Relaxed structures: AlBN2

In AlBN2, every Al atom was replaced by Sc, Ga or In. Each began in the structure of AlBN2, and the atoms and the lattice relaxed within its symmetry.

AlBN2 (C2/m), unstable to distortion according to a learned potential, relaxed in r2SCAN+rVV10 (VASP):
{"group": "C2/m", "cell": {"a": 13.402, "b": 2.745, "c": 4.985, "beta": 107.89}, "sites": [["Al", "4i", 0.1307, 0.5, 0.6814], ["B", "4i", 0.1276, 0, 0.1825], ["N", "4i", 0.1193, 0, 0.4595], ["N", "4i", 0.1342, 0.5, 0.0455]]}

ScBN2 (C2/m), relaxed in r2SCAN+rVV10 (VASP):
{"group": "C2/m", "cell": {"a": 11.147, "b": 2.699, "c": 5.442, "beta": 115.87}, "sites": [["B", "4i", 0.1311, 0, 0.2137], ["N", "4i", 0.0376, 0, 0.3241], ["N", "4i", 0.1918, 0.5, 0.1753], ["Sc", "4i", 0.123, 0.5, 0.7031]]}

GaBN2 (C2/m), unstable to distortion according to a learned potential, relaxed in rev-vdW-DF2 (VASP):
{"group": "C2/m", "cell": {"a": 13.556, "b": 2.782, "c": 5.074, "beta": 107.12}, "sites": [["B", "4i", 0.1267, 0, 0.1707], ["Ga", "4i", 0.1289, 0.5, 0.6744], ["N", "4i", 0.1198, 0, 0.4444], ["N", "4i", 0.1314, 0.5, 0.0398]]}

InBN2 (C2/m), unstable to distortion according to a learned potential, relaxed in r2SCAN+rVV10 (VASP):
{"group": "C2/m", "cell": {"a": 12.243, "b": 2.783, "c": 5.585, "beta": 113.12}, "sites": [["B", "4i", 0.1288, 0, 0.2066], ["In", "4i", 0.1177, 0.5, 0.707], ["N", "4i", 0.0836, 0, 0.4028], ["N", "4i", 0.1519, 0.5, 0.105]]}

GaBN2 (C2/m), held on the lattice of AlBN2, relaxed in r2SCAN+rVV10 (VASP):
{"group": "C2/m", "cell": {"a": 13.401, "b": 2.745, "c": 4.985, "beta": 107.87}, "sites": [["B", "4i", 0.127, 0, 0.1726], ["Ga", "4i", 0.129, 0.5, 0.6767], ["N", "4i", 0.1158, 0, 0.4431], ["N", "4i", 0.134, 0.5, 0.044]]}

GaBN2 (C2/m), held on the lattice of AlBN2, relaxed in rev-vdW-DF2 (VASP):
{"group": "C2/m", "cell": {"a": 13.284, "b": 2.757, "c": 5.012, "beta": 108.19}, "sites": [["B", "4i", 0.1266, 0, 0.1694], ["Ga", "4i", 0.1293, 0.5, 0.6746], ["N", "4i", 0.1165, 0, 0.4408], ["N", "4i", 0.133, 0.5, 0.0412]]}
